Relaxed structures: Co2PtNiSi4

In Co2PtNiSi4, every Ni atom was replaced by Ru, Pd or Ir. Each began in the structure of Co2PtNiSi4, and the atoms and the lattice relaxed within its symmetry.

Co2PtPdSi4 (Pm), relaxed in PBEsol (VASP):
{"group": "Pm", "cell": {"a": 5.282, "b": 3.323, "c": 5.917, "beta": 90.07}, "sites": [["Co", "1b", 0.4938, 0.5, 0.7007], ["Co", "1b", 0.9938, 0.5, 0.7986], ["Pd", "1a", 0.9996, 0, 0.1849], ["Pt", "1a", 0.4994, 0, 0.3139], ["Si", "1a", 0.1854, 0, 0.6049], ["Si", "1a", 0.6837, 0, 0.8971], ["Si", "1b", 0.3238, 0.5, 0.0516], ["Si", "1b", 0.8205, 0.5, 0.4484]]}

Co2PtIrSi4 (Pm), relaxed in PBEsol (VASP):
{"group": "Pm", "cell": {"a": 5.328, "b": 3.222, "c": 6.003, "beta": 90.15}, "sites": [["Co", "1b", 0.4954, 0.5, 0.2952], ["Co", "1b", 0.9948, 0.5, 0.2037], ["Ir", "1a", 0.0008, 0, 0.8092], ["Pt", "1a", 0.5009, 0, 0.69], ["Si", "1a", 0.1803, 0, 0.4089], ["Si", "1a", 0.6877, 0, 0.0931], ["Si", "1b", 0.3154, 0.5, 0.952], ["Si", "1b", 0.8248, 0.5, 0.5479]]}

Co2PtIrSi4 (Pm), held on the lattice of Co2PtNiSi4, relaxed in PBEsol (VASP):
{"group": "Pm", "cell": {"a": 5.143, "b": 3.327, "c": 5.795, "beta": 90.37}, "sites": [["Co", "1b", 0.4918, 0.5, 0.2994], ["Co", "1b", 0.9902, 0.5, 0.199], ["Ir", "1a", 0.0047, 0, 0.8124], ["Pt", "1a", 0.5043, 0, 0.6876], ["Si", "1a", 0.1753, 0, 0.3989], ["Si", "1a", 0.6829, 0, 0.1029], ["Si", "1b", 0.3199, 0.5, 0.9461], ["Si", "1b", 0.8307, 0.5, 0.5538]]}
